Relaxed structures: Sn2Zn2TeSSe2

Hydrostatic pressure was applied to Sn2Zn2TeSSe2. The atoms and the lattice relaxed at each pressure.

Sn2Zn2TeSSe2 (P3m1), relaxed in r2SCAN+rVV10 (VASP):
{"group": "P3m1", "cell": {"a": 3.999, "c": 15.978}, "sites": [["S", "1b", "1/3", "2/3", 0.6365], ["Se", "1a", 0, 0, 0.825], ["Se", "1b", "1/3", "2/3", 0.3442], ["Sn", "1b", "1/3", "2/3", 0.9155], ["Sn", "1c", "2/3", "1/3", 0.4353], ["Te", "1a", 0, 0, 0.1447], ["Zn", "1b", "1/3", "2/3", 0.0833], ["Zn", "1c", "2/3", "1/3", 0.6155]]}

Sn2Zn2TeSSe2 (P3m1), relaxed in rev-vdW-DF2 (VASP):
{"group": "P3m1", "cell": {"a": 4.029, "c": 15.973}, "sites": [["S", "1b", "1/3", "2/3", 0.6375], ["Se", "1a", 0, 0, 0.8234], ["Se", "1b", "1/3", "2/3", 0.3417], ["Sn", "1b", "1/3", "2/3", 0.915], ["Sn", "1c", "2/3", "1/3", 0.4341], ["Te", "1a", 0, 0, 0.1482], ["Zn", "1b", "1/3", "2/3", 0.0848], ["Zn", "1c", "2/3", "1/3", 0.6153]]}

Sn2Zn2TeSSe2 (P3m1), relaxed in optPBE-vdW (VASP):
{"group": "P3m1", "cell": {"a": 4.082, "c": 16.485}, "sites": [["S", "1b", "1/3", "2/3", 0.6346], ["Se", "1a", 0, 0, 0.8266], ["Se", "1b", "1/3", "2/3", 0.345], ["Sn", "1b", "1/3", "2/3", 0.9154], ["Sn", "1c", "2/3", "1/3", 0.4346], ["Te", "1a", 0, 0, 0.1439], ["Zn", "1b", "1/3", "2/3", 0.084], ["Zn", "1c", "2/3", "1/3", 0.616]]}

Sn2Zn2TeSSe2 (P3m1), at 2 GPa, relaxed in r2SCAN+rVV10 (VASP):
{"group": "P3m1", "cell": {"a": 3.945, "c": 15.44}, "sites": [["S", "1b", "1/3", "2/3", 0.6407], ["Se", "1a", 0, 0, 0.8201], ["Se", "1b", "1/3", "2/3", 0.3406], ["Sn", "1b", "1/3", "2/3", 0.9138], ["Sn", "1c", "2/3", "1/3", 0.4353], ["Te", "1a", 0, 0, 0.1503], ["Zn", "1b", "1/3", "2/3", 0.0834], ["Zn", "1c", "2/3", "1/3", 0.6158]]}

Sn2Zn2TeSSe2 (P3m1), at 2 GPa, relaxed in rev-vdW-DF2 (VASP):
{"group": "P3m1", "cell": {"a": 3.959, "c": 15.453}, "sites": [["S", "1b", "1/3", "2/3", 0.6426], ["Se", "1a", 0, 0, 0.8178], ["Se", "1b", "1/3", "2/3", 0.3383], ["Sn", "1b", "1/3", "2/3", 0.9128], ["Sn", "1c", "2/3", "1/3", 0.4346], ["Te", "1a", 0, 0, 0.1545], ["Zn", "1b", "1/3", "2/3", 0.0839], ["Zn", "1c", "2/3", "1/3", 0.6155]]}

Sn2Zn2TeSSe2 (P3m1), at 2 GPa, relaxed in optPBE-vdW (VASP):
{"group": "P3m1", "cell": {"a": 4.021, "c": 15.713}, "sites": [["S", "1b", "1/3", "2/3", 0.6396], ["Se", "1a", 0, 0, 0.8203], ["Se", "1b", "1/3", "2/3", 0.3399], ["Sn", "1b", "1/3", "2/3", 0.9137], ["Sn", "1c", "2/3", "1/3", 0.4341], ["Te", "1a", 0, 0, 0.1511], ["Zn", "1b", "1/3", "2/3", 0.0852], ["Zn", "1c", "2/3", "1/3", 0.616]]}

Sn2Zn2TeSSe2 (P3m1), at 4 GPa, relaxed in r2SCAN+rVV10 (VASP):
{"group": "P3m1", "cell": {"a": 3.889, "c": 15.188}, "sites": [["S", "1b", "1/3", "2/3", 0.6434], ["Se", "1a", 0, 0, 0.8173], ["Se", "1b", "1/3", "2/3", 0.3388], ["Sn", "1b", "1/3", "2/3", 0.9128], ["Sn", "1c", "2/3", "1/3", 0.4356], ["Te", "1a", 0, 0, 0.1545], ["Zn", "1b", "1/3", "2/3", 0.0826], ["Zn", "1c", "2/3", "1/3", 0.615]]}

Sn2Zn2TeSSe2 (P3m1), at 4 GPa, relaxed in rev-vdW-DF2 (VASP):
{"group": "P3m1", "cell": {"a": 3.906, "c": 15.162}, "sites": [["S", "1b", "1/3", "2/3", 0.6455], ["Se", "1a", 0, 0, 0.815], ["Se", "1b", "1/3", "2/3", 0.3363], ["Sn", "1b", "1/3", "2/3", 0.9121], ["Sn", "1c", "2/3", "1/3", 0.4349], ["Te", "1a", 0, 0, 0.158], ["Zn", "1b", "1/3", "2/3", 0.0833], ["Zn", "1c", "2/3", "1/3", 0.6149]]}

Sn2Zn2TeSSe2 (P3m1), at 4 GPa, relaxed in optPBE-vdW (VASP):
{"group": "P3m1", "cell": {"a": 3.962, "c": 15.359}, "sites": [["S", "1b", "1/3", "2/3", 0.6429], ["Se", "1a", 0, 0, 0.8168], ["Se", "1b", "1/3", "2/3", 0.3376], ["Sn", "1b", "1/3", "2/3", 0.9126], ["Sn", "1c", "2/3", "1/3", 0.4346], ["Te", "1a", 0, 0, 0.1554], ["Zn", "1b", "1/3", "2/3", 0.0844], ["Zn", "1c", "2/3", "1/3", 0.6156]]}

Sn2Zn2TeSSe2 (P3m1), at 6 GPa, relaxed in r2SCAN+rVV10 (VASP):
{"group": "P3m1", "cell": {"a": 3.845, "c": 14.994}, "sites": [["S", "1b", "1/3", "2/3", 0.6456], ["Se", "1a", 0, 0, 0.8153], ["Se", "1b", "1/3", "2/3", 0.3374], ["Sn", "1b", "1/3", "2/3", 0.9123], ["Sn", "1c", "2/3", "1/3", 0.4358], ["Te", "1a", 0, 0, 0.1572], ["Zn", "1b", "1/3", "2/3", 0.0821], ["Zn", "1c", "2/3", "1/3", 0.6143]]}

Sn2Zn2TeSSe2 (P3m1), at 6 GPa, relaxed in rev-vdW-DF2 (VASP):
{"group": "P3m1", "cell": {"a": 3.86, "c": 14.958}, "sites": [["S", "1b", "1/3", "2/3", 0.6477], ["Se", "1a", 0, 0, 0.813], ["Se", "1b", "1/3", "2/3", 0.3348], ["Sn", "1b", "1/3", "2/3", 0.9118], ["Sn", "1c", "2/3", "1/3", 0.4351], ["Te", "1a", 0, 0, 0.1605], ["Zn", "1b", "1/3", "2/3", 0.0829], ["Zn", "1c", "2/3", "1/3", 0.6142]]}

Sn2Zn2TeSSe2 (P3m1), at 6 GPa, relaxed in optPBE-vdW (VASP):
{"group": "P3m1", "cell": {"a": 3.908, "c": 15.149}, "sites": [["S", "1b", "1/3", "2/3", 0.6455], ["Se", "1a", 0, 0, 0.8146], ["Se", "1b", "1/3", "2/3", 0.3363], ["Sn", "1b", "1/3", "2/3", 0.9119], ["Sn", "1c", "2/3", "1/3", 0.4351], ["Te", "1a", 0, 0, 0.1584], ["Zn", "1b", "1/3", "2/3", 0.0832], ["Zn", "1c", "2/3", "1/3", 0.6149]]}
